Relaxed structures: ScInAlN3

A uniaxial stress strained ScInAlN3 along [001]. Positive strain is tensile. Indices refer to the conventional cell of the ordered crystal (Imm2). The atoms and the rest of the lattice relaxed, so that the only stress is the imposed one.

ScInAlN3 (Imm2), -0.5% uniaxial strain along [001], relaxed in PBEsol (GPAW):
{"group": "Imm2", "cell": {"a": 3.102, "b": 4.479, "c": 9.256}, "sites": [["Al", "2a", 0, 0, 0.3322], ["In", "2a", 0, 0, 0.0003], ["N", "2b", 0, 0.5, 0.3266], ["N", "2b", 0, 0.5, 0.6864], ["N", "2b", 0, 0.5, 0.9869], ["Sc", "2a", 0, 0, 0.6676]]}

ScInAlN3 (Imm2), -1% uniaxial strain along [001], relaxed in PBEsol (GPAW):
{"group": "Imm2", "cell": {"a": 3.103, "b": 4.489, "c": 9.209}, "sites": [["Al", "2a", 0, 0, 0.3323], ["In", "2a", 0, 0, 0.0004], ["N", "2b", 0, 0.5, 0.3266], ["N", "2b", 0, 0.5, 0.6863], ["N", "2b", 0, 0.5, 0.987], ["Sc", "2a", 0, 0, 0.6673]]}

ScInAlN3 (Imm2), -1.5% uniaxial strain along [001], relaxed in PBEsol (GPAW):
{"group": "Imm2", "cell": {"a": 3.104, "b": 4.498, "c": 9.163}, "sites": [["Al", "2a", 0, 0, 0.3324], ["In", "2a", 0, 0, 0.0005], ["N", "2b", 0, 0.5, 0.3267], ["N", "2b", 0, 0.5, 0.6863], ["N", "2b", 0, 0.5, 0.9871], ["Sc", "2a", 0, 0, 0.667]]}

ScInAlN3 (Imm2), -1.5% uniaxial strain along [001], other dimensions held, relaxed in PBEsol (GPAW):
{"group": "Imm2", "cell": {"a": 3.101, "b": 4.47, "c": 9.163}, "sites": [["Al", "2a", 0, 0, 0.3323], ["In", "2a", 0, 0, 0.0006], ["N", "2b", 0, 0.5, 0.3267], ["N", "2b", 0, 0.5, 0.6863], ["N", "2b", 0, 0.5, 0.9871], ["Sc", "2a", 0, 0, 0.6671]]}
